Relaxed structures: Sc3Sb2Te

In Sc3Sb2Te, a fraction x of the Sb atoms was replaced by Bi. Every composition used one cell of 12 atoms with 4 of these sites, and the atoms and the lattice relaxed.

Sc3Sb2Te (C2/c), relaxed in PBEsol (VASP):
{"group": "C2/c", "cell": {"a": 7.113, "b": 12.338, "c": 7.106, "beta": 109.47}, "sites": [["Sb", "4e", 0, 0.2472, 0.25], ["Sb", "4e", 0, 0.4161, 0.75], ["Sc", "4c", 0.25, 0.25, 0], ["Sc", "8f", 0.2408, 0.414, 0.4978], ["Te", "4e", 0, 0.0813, 0.75]]}

Sc6BiSb3Te2 (C2), relaxed in PBEsol (VASP):
{"group": "C2", "cell": {"a": 7.142, "b": 12.378, "c": 7.136, "beta": 109.48}, "sites": [["Bi", "2a", 0, 0.4196, 0], ["Sb", "2a", 0, 0.0834, 0], ["Sb", "2b", 0, 0.2531, 0.5], ["Sb", "2b", 0, 0.9138, 0.5], ["Sc", "4c", 0.2362, 0.0833, 0.7439], ["Sc", "4c", 0.2445, 0.9167, 0.2506], ["Sc", "4c", 0.2448, 0.25, 0.2519], ["Te", "2a", 0, 0.7472, 0], ["Te", "2b", 0, 0.5829, 0.5]]}

Sc3BiSbTe (C2), relaxed in PBEsol (VASP):
{"group": "C2", "cell": {"a": 7.17, "b": 12.428, "c": 7.158, "beta": 109.47}, "sites": [["Bi", "2a", 0, 0.7533, 0], ["Bi", "2b", 0, 0.917, 0.5], ["Sb", "2a", 0, 0.4145, 0], ["Sb", "2b", 0, 0.5861, 0.5], ["Sc", "4c", 0.2398, 0.4195, 0.7463], ["Sc", "4c", 0.2401, 0.5806, 0.2477], ["Sc", "4c", 0.2491, 0.2499, 0.2485], ["Te", "2a", 0, 0.0819, 0], ["Te", "2b", 0, 0.2471, 0.5]]}

Sc6Bi3SbTe2 (C2), relaxed in PBEsol (VASP):
{"group": "C2", "cell": {"a": 7.194, "b": 12.476, "c": 7.186, "beta": 109.43}, "sites": [["Bi", "2a", 0, 0.7507, 0], ["Bi", "2b", 0, 0.5863, 0.5], ["Bi", "2b", 0, 0.916, 0.5], ["Sb", "2a", 0, 0.4172, 0], ["Sc", "4c", 0.2442, 0.4168, 0.7505], ["Sc", "4c", 0.2446, 0.2527, 0.2443], ["Sc", "4c", 0.2461, 0.5804, 0.2471], ["Te", "2a", 0, 0.0821, 0], ["Te", "2b", 0, 0.2479, 0.5]]}

Sc3Bi2Te (C2/c), relaxed in PBEsol (VASP):
{"group": "C2/c", "cell": {"a": 7.219, "b": 12.524, "c": 7.215, "beta": 109.46}, "sites": [["Bi", "4e", 0, 0.2506, 0.25], ["Bi", "4e", 0, 0.4169, 0.75], ["Sc", "4c", 0.25, 0.25, 0], ["Sc", "8f", 0.2492, 0.0833, 0.4985], ["Te", "4e", 0, 0.0839, 0.75]]}
